Relaxed structures: PdPb4

In PdPb4, a fraction x of the Pd atoms was replaced by Ag. Every composition used one cell of 10 atoms with 2 of these sites, and the atoms and the lattice relaxed.

PdPb4 (Ccce), relaxed in r2SCAN (VASP):
{"group": "Ccce", "origin": 2, "cell": {"a": 6.795, "b": 12.307, "c": 6.641}, "sites": [["Pb", "16i", 0.1732, 0.1267, 0.5748], ["Pd", "4a", 0, 0.25, 0.25]]}

PdPb4 (Ccce), relaxed in PBEsol (Quantum ESPRESSO):
{"group": "Ccce", "origin": 2, "cell": {"a": 6.696, "b": 12.091, "c": 6.602}, "sites": [["Pb", "16i", 0.1703, 0.1263, 0.5751], ["Pd", "4a", 0, 0.25, 0.25]]}

AgPdPb8 (C222), relaxed in PBEsol (Quantum ESPRESSO):
{"group": "C222", "cell": {"a": 6.74, "b": 11.98, "c": 6.793}, "sites": [["Ag", "2d", 0, 0, 0.5], ["Pb", "8l", 0.1572, 0.3739, 0.6804], ["Pb", "8l", 0.17, 0.1237, 0.1674], ["Pd", "2b", 0, 0.5, 0]]}

AgPb4 (Ccce), unstable to distortion according to a learned potential, relaxed in r2SCAN (VASP):
{"group": "Ccce", "origin": 2, "cell": {"a": 6.876, "b": 12.039, "c": 7.062}, "sites": [["Ag", "4a", 0, 0.25, 0.25], ["Pb", "16i", 0.1583, 0.1246, 0.5789]]}

AgPb4 (Ccce), unstable to distortion according to a learned potential, relaxed in PBEsol (Quantum ESPRESSO):
{"group": "Ccce", "origin": 2, "cell": {"a": 6.785, "b": 11.881, "c": 6.972}, "sites": [["Ag", "4a", 0, 0.25, 0.25], ["Pb", "16i", 0.1577, 0.124, 0.5781]]}
